BaSrPd4As4 (C2/m)

The starting structure is that of BaNi2As2 (C2/m), with Ni replaced by Pd and half of the Ba replaced by Sr in one ordered arrangement.

How was it computed?
The geometry is from PBE (420 eV cutoff) under symmetry constraints. Values from the machine-learned potential PET-OMAD-S follow a separate relaxation.

Computing times, on virtual CPUs of a shared Intel Xeon (Granite Rapids) server
Method | k-points | One run
PBE | 8×8×4 | 3.5 min on 1 CPU
r2SCAN | 8×8×4 | 5 min on 1 CPU
PET-OMAD-S | n/a | under 1 s on 1 CPU
One run is the wall time to compute the 10-atom cell from scratch, at fixed geometry with those k-points, plus any analysis of its bands, orbitals and charges, which differs between methods.

The density of states is a broadened average over interpolated bands, and can be 20% or more from the value at the Fermi level itself.

What does the calculation predict?
Formation energy (eV/atom): PBE gives −0.761, PET-OMAD-S gives −0.770
Volume per atom (Å³): PBE gives 21.06, PET-OMAD-S gives 20.09
Density of states at E_F (states/eV per atom): PBE gives 0.45

It has no band gap in PBE, and the states at the Fermi level are mainly Pd d and As p.

What is known of its stability?
At 0 K, PET-OMAD-S finds it unstable against strain.

Where are the atoms?
The crystal is monoclinic (C2/m). Its primitive cell in fractional coordinates:
a, b, c = 6.096, 6.096, 9.013 Å; α, β, γ = 111.64°, 111.64°, 43.24°
As 0.631 0.631 0.3208
As 0.3749 0.3749 0.1787
As 0.6251 0.6251 0.8213
As 0.369 0.369 0.6792
Sr 0 0 0
Pd 0.2464 0.2464 0.356
Pd 0.7497 0.7497 0.1292
Pd 0.2503 0.2503 0.8708
Pd 0.7536 0.7536 0.644
Ba 0 0 0.5